Crystal record: MoWCoNi (P4/mmm)

MoWCoNi was modelled from Mo2CoNi (I4/mmm) by making a 2 + 2 superlattice of Mo and W (001) planes.

Method
We optimised the atoms and lattice with plane-wave PBEsol in VASP, keeping the symmetry. We then ran the hybrid HSE06 (our DFT code) on the result.

Computing times, on virtual CPUs of a shared AMD EPYC server
Method | k-points | One run
PBEsol (VASP) | 9×9×2 | not given
r2SCAN (our DFT code) | 9×9×2 | 2.1 min on 6 CPUs
HSE06 (our DFT code) | 9×9×2 | 2.9 min on 16 CPUs
PBEsol+DMFT (w2dynamics) | 10×10×2 | not given
One run is the wall time to compute the 16-atom cell from scratch, at fixed geometry with those k-points, plus any analysis of its bands, orbitals and charges, which differs between methods. DMFT's k-points and times are for primitive cells, which can have fewer atoms, and one run covers its bands and all the iterations of its loop.

The anisotropy is the energy with the spins across an axis, as a mean over such directions, less that with them along it. Here that axis is the crystal's main axis of symmetry. It is the spin-orbit part alone, with no dipolar or shape energy, for a perfectly ordered crystal at 0 K, from the magnetic force theorem on a finer k-mesh than the one listed (in the first method, 17×17×5). In tests on 17 metals, PBEsol gave the measured sign for 16, but came within a factor of two for only 10. HSE06 tends to make a metal's bands too wide and its moments too large, so a GGA is often nearer to measurement. The spins were started parallel, and another order may lie lower.

Structure
The crystal is tetragonal, P4/mmm (No. 123), with a = 3.718 Å, c = 14.755 Å. Its sites are Co 2g (0, 0, 0.2494), 1c (1/2, 1/2, 0), 1d (1/2, 1/2, 1/2); Ni 2h (1/2, 1/2, 0.2502), 1a (0, 0, 0), 1b (0, 0, 1/2); W 4i (0, 1/2, 0.1255); Mo 4i (0, 1/2, 0.3756).

Properties
Property | PBEsol | HSE06
Formation energy (eV/atom) | 0.021 | n/a
Spin moment per atom (μB) | 0.10 | 0.27
Volume per atom (Å³) | 12.75 | n/a
Magnetocrystalline anisotropy (positive for an easy axis), in meV/atom | −0.001 | n/a

It has no band gap in PBEsol. It has none in HSE06 either. The force field EAM has no result, as it relaxes the crystal to another structure. Dynamical mean-field theory (PBEsol+DMFT in w2dynamics; U = 7.3 eV and J = 0.88 eV on Co d; U = 3.2 eV and J = 0.53 eV on Mo d; U = 8.5 eV and J = 0.93 eV on Ni d) describes the paramagnet at 600 K. Such results depend on U and J. The paramagnet is a Fermi liquid. It has a mass enhancement of 1.5 and no large unscreened d moment.

Stability
At 0 K, PBEsol in our DFT code finds no imaginary vibration at the zone centre, though the machine-learned potential SevenNet-l3i5 finds it unstable, with imaginary vibration in a supercell of 64 atoms (down to 65i cm⁻¹). In PBEsol it is unstable against its elements.